TaNb3V2C6 (C2/m)

The starting structure is that of VNbC2 (R-3m), with 1/3 of the V replaced by Ta in one ordered arrangement.

Structure relaxed by PBEsol in a DFT program. Relaxed separately: the machine-learned potential SevenNet-0.

Computing times, on virtual CPUs of a shared Intel Xeon (Granite Rapids) server
Method | k-points | One run
PBEsol | 10×10×4 | 2.6 min on 1 CPU
r2SCAN | 10×10×4 | 3.1 min on 1 CPU
SevenNet-0 | n/a | under 1 s on 1 CPU
One run is the wall time to compute the 12-atom cell from scratch, at fixed geometry with those k-points, plus any analysis of its bands, orbitals and charges, which differs between methods.

The density of states is a broadened average over interpolated bands, and can be 20% or more from the value at the Fermi level itself. The formation energy's elemental references include diamond-cubic C.

Monoclinic, C2/m (No. 12), with a = 10.179 Å, b = 3.084 Å, c = 8.701 Å, β = 115.1°
C 4i (0.0087, 0, 0.755), 4i (0.6724, 0, 0.080), 4i (0.3332, 0, 0.412)
V 4i (0.3318, 0, 0.161)
Nb 2a (0, 0, 0), 4i (0.6658, 0, 0.328)
Ta 2c (0, 0, 1/2)

At 0 K, PBEsol finds no imaginary vibration at the zone centre.

Formation energy (eV/atom): PBEsol gives −0.571, SevenNet-0 gives −0.485
Volume per atom (Å³): PBEsol gives 10.30, SevenNet-0 gives 10.65
Bulk modulus (GPa): PBEsol gives 318, SevenNet-0 gives 296
Density of states within 0.4 eV of E_F (states/eV per atom): PBEsol gives 0.42
Shear modulus (GPa): PBEsol gives 212, SevenNet-0 gives 101
Highest phonon at Γ (cm⁻¹): PBEsol gives 726, SevenNet-0 gives 630

It has no band gap in PBEsol, and the states at the Fermi level are mainly V d and Nb d.